Relaxed structures: LaSb

Biaxial strain was applied to LaSb in the (001) plane. Positive strain is tensile. The atoms and the rest of the lattice relaxed, so that the only stress is the imposed one.

LaSb (Fm-3m), relaxed in revPBE+D3(BJ)-ATM (our DFT code):
{"group": "Fm-3m", "cell": {"a": 6.449}, "sites": [["La", "4a", 0, 0, 0], ["Sb", "4b", 0, 0, 0.5]]}

LaSb (Fm-3m), relaxed in PBEsol (CP2K):
{"group": "Fm-3m", "cell": {"a": 6.496}, "sites": [["La", "4a", 0, 0, 0], ["Sb", "4b", 0, 0, 0.5]]}

LaSb (Fm-3m), +0.5% biaxial strain in the (001) plane, relaxed in PBE (VASP):
{"group": "I4/mmm", "cell": {"a": 4.652, "c": 6.538}, "sites": [["La", "2a", 0, 0, 0], ["Sb", "2b", 0, 0, 0.5]]}

LaSb (Fm-3m), +0.5% biaxial strain in the (001) plane, relaxed in revPBE+D3(BJ)-ATM (our DFT code):
{"group": "I4/mmm", "cell": {"a": 4.583, "c": 6.445}, "sites": [["La", "2a", 0, 0, 0], ["Sb", "2b", 0, 0, 0.5]]}

LaSb (Fm-3m), +0.5% biaxial strain in the (001) plane, relaxed in r2SCAN (our DFT code):
{"group": "I4/mmm", "cell": {"a": 4.664, "c": 6.555}, "sites": [["La", "2a", 0, 0, 0], ["Sb", "2b", 0, 0, 0.5]]}

LaSb (Fm-3m), +0.5% biaxial strain in the (001) plane, relaxed in PBEsol (CP2K):
{"group": "I4/mmm", "cell": {"a": 4.616, "c": 6.49}, "sites": [["La", "2a", 0, 0, 0], ["Sb", "2b", 0, 0, 0.5]]}

LaSb (Fm-3m), +1% biaxial strain in the (001) plane, relaxed in PBE (VASP):
{"group": "I4/mmm", "cell": {"a": 4.675, "c": 6.53}, "sites": [["La", "2a", 0, 0, 0], ["Sb", "2b", 0, 0, 0.5]]}

LaSb (Fm-3m), +1% biaxial strain in the (001) plane, relaxed in revPBE+D3(BJ)-ATM (our DFT code):
{"group": "I4/mmm", "cell": {"a": 4.606, "c": 6.44}, "sites": [["La", "2a", 0, 0, 0], ["Sb", "2b", 0, 0, 0.5]]}

LaSb (Fm-3m), +1% biaxial strain in the (001) plane, relaxed in r2SCAN (our DFT code):
{"group": "I4/mmm", "cell": {"a": 4.687, "c": 6.546}, "sites": [["La", "2a", 0, 0, 0], ["Sb", "2b", 0, 0, 0.5]]}

LaSb (Fm-3m), +1% biaxial strain in the (001) plane, relaxed in PBEsol (CP2K):
{"group": "I4/mmm", "cell": {"a": 4.639, "c": 6.483}, "sites": [["La", "2a", 0, 0, 0], ["Sb", "2b", 0, 0, 0.5]]}

LaSb (Fm-3m), +1.5% biaxial strain in the (001) plane, relaxed in PBE (VASP):
{"group": "I4/mmm", "cell": {"a": 4.698, "c": 6.522}, "sites": [["La", "2a", 0, 0, 0], ["Sb", "2b", 0, 0, 0.5]]}

LaSb (Fm-3m), +1.5% biaxial strain in the (001) plane, relaxed in revPBE+D3(BJ)-ATM (our DFT code):
{"group": "I4/mmm", "cell": {"a": 4.629, "c": 6.435}, "sites": [["La", "2a", 0, 0, 0], ["Sb", "2b", 0, 0, 0.5]]}

LaSb (Fm-3m), +1.5% biaxial strain in the (001) plane, relaxed in r2SCAN (our DFT code):
{"group": "I4/mmm", "cell": {"a": 4.711, "c": 6.538}, "sites": [["La", "2a", 0, 0, 0], ["Sb", "2b", 0, 0, 0.5]]}

LaSb (Fm-3m), +1.5% biaxial strain in the (001) plane, relaxed in PBEsol (CP2K):
{"group": "I4/mmm", "cell": {"a": 4.662, "c": 6.477}, "sites": [["La", "2a", 0, 0, 0], ["Sb", "2b", 0, 0, 0.5]]}

LaSb (Fm-3m), +1.5% biaxial strain in the (001) plane, other dimensions held, relaxed in PBE (VASP):
{"group": "I4/mmm", "cell": {"a": 4.698, "c": 6.546}, "sites": [["La", "2a", 0, 0, 0], ["Sb", "2b", 0, 0, 0.5]]}

LaSb (Fm-3m), +1.5% biaxial strain in the (001) plane, other dimensions held, relaxed in revPBE+D3(BJ)-ATM (our DFT code):
{"group": "I4/mmm", "cell": {"a": 4.629, "c": 6.45}, "sites": [["La", "2a", 0, 0, 0], ["Sb", "2b", 0, 0, 0.5]]}

LaSb (Fm-3m), +1.5% biaxial strain in the (001) plane, other dimensions held, relaxed in r2SCAN (our DFT code):
{"group": "I4/mmm", "cell": {"a": 4.711, "c": 6.563}, "sites": [["La", "2a", 0, 0, 0], ["Sb", "2b", 0, 0, 0.5]]}

LaSb (Fm-3m), +1.5% biaxial strain in the (001) plane, other dimensions held, relaxed in PBEsol (CP2K):
{"group": "I4/mmm", "cell": {"a": 4.662, "c": 6.496}, "sites": [["La", "2a", 0, 0, 0], ["Sb", "2b", 0, 0, 0.5]]}
